Relaxed structures: ScS

In ScS, a fraction x of the Sc atoms was replaced by La. Every composition used one cell of 8 atoms with 4 of these sites, and the atoms and the lattice relaxed.

ScS (Fm-3m), relaxed in rev-vdW-DF2 (VASP):
{"group": "Fm-3m", "cell": {"a": 5.189}, "sites": [["S", "4b", 0, 0, 0.5], ["Sc", "4a", 0, 0, 0]]}

LaSc3S4 (Pm-3m), relaxed in PBEsol (our DFT code):
{"group": "Pm-3m", "cell": {"a": 5.376}, "sites": [["La", "1a", 0, 0, 0], ["S", "1b", 0.5, 0.5, 0.5], ["S", "3d", 0, 0, 0.5], ["Sc", "3c", 0, 0.5, 0.5]]}

LaSc3S4 (Pm-3m), relaxed in r2SCAN-L (VASP):
{"group": "Pm-3m", "cell": {"a": 5.433}, "sites": [["La", "1a", 0, 0, 0], ["S", "1b", 0.5, 0.5, 0.5], ["S", "3d", 0, 0, 0.5], ["Sc", "3c", 0, 0.5, 0.5]]}

LaSc3S4 (Pm-3m), relaxed in HSE06 (our DFT code):
{"group": "Pm-3m", "cell": {"a": 5.416}, "sites": [["La", "1a", 0, 0, 0], ["S", "1b", 0.5, 0.5, 0.5], ["S", "3d", 0, 0, 0.5], ["Sc", "3c", 0, 0.5, 0.5]]}

LaScS2 (P4/mmm), relaxed in r2SCAN-L (VASP):
{"group": "P4/mmm", "cell": {"a": 3.973, "c": 5.6}, "sites": [["La", "1a", 0, 0, 0], ["S", "1b", 0, 0, 0.5], ["S", "1c", 0.5, 0.5, 0], ["Sc", "1d", 0.5, 0.5, 0.5]]}

LaScS2 (P4/mmm), relaxed in r2SCAN+SOC (our DFT code):
{"group": "P4/mmm", "cell": {"a": 3.983, "c": 5.614}, "sites": [["La", "1a", 0, 0, 0], ["S", "1b", 0, 0, 0.5], ["S", "1c", 0.5, 0.5, 0], ["Sc", "1d", 0.5, 0.5, 0.5]]}

LaScS2 (P4/mmm), relaxed in HSEsol (our DFT code):
{"group": "P4/mmm", "cell": {"a": 3.929, "c": 5.539}, "sites": [["La", "1a", 0, 0, 0], ["S", "1b", 0, 0, 0.5], ["S", "1c", 0.5, 0.5, 0], ["Sc", "1d", 0.5, 0.5, 0.5]]}

La3ScS4 (Pm-3m), relaxed in PBEsol (our DFT code):
{"group": "Pm-3m", "cell": {"a": 5.693}, "sites": [["La", "3d", 0, 0, 0.5], ["S", "1a", 0, 0, 0], ["S", "3c", 0, 0.5, 0.5], ["Sc", "1b", 0.5, 0.5, 0.5]]}

La3ScS4 (Pm-3m), relaxed in r2SCAN-L (VASP):
{"group": "Pm-3m", "cell": {"a": 5.753}, "sites": [["La", "3d", 0, 0, 0.5], ["S", "1a", 0, 0, 0], ["S", "3c", 0, 0.5, 0.5], ["Sc", "1b", 0.5, 0.5, 0.5]]}

La3ScS4 (Pm-3m), relaxed in HSE06 (our DFT code):
{"group": "Pm-3m", "cell": {"a": 5.74}, "sites": [["La", "3d", 0, 0, 0.5], ["S", "1a", 0, 0, 0], ["S", "3c", 0, 0.5, 0.5], ["Sc", "1b", 0.5, 0.5, 0.5]]}

LaS (Fm-3m), relaxed in r2SCAN-L (VASP):
{"group": "Fm-3m", "cell": {"a": 5.868}, "sites": [["La", "4a", 0, 0, 0], ["S", "4b", 0, 0, 0.5]]}

LaS (Fm-3m), relaxed in r2SCAN+SOC (our DFT code):
{"group": "Fm-3m", "cell": {"a": 5.889}, "sites": [["La", "4a", 0, 0, 0], ["S", "4b", 0, 0, 0.5]]}

LaS (Fm-3m), relaxed in HSEsol (our DFT code):
{"group": "Fm-3m", "cell": {"a": 5.811}, "sites": [["La", "4a", 0, 0, 0], ["S", "4b", 0, 0, 0.5]]}
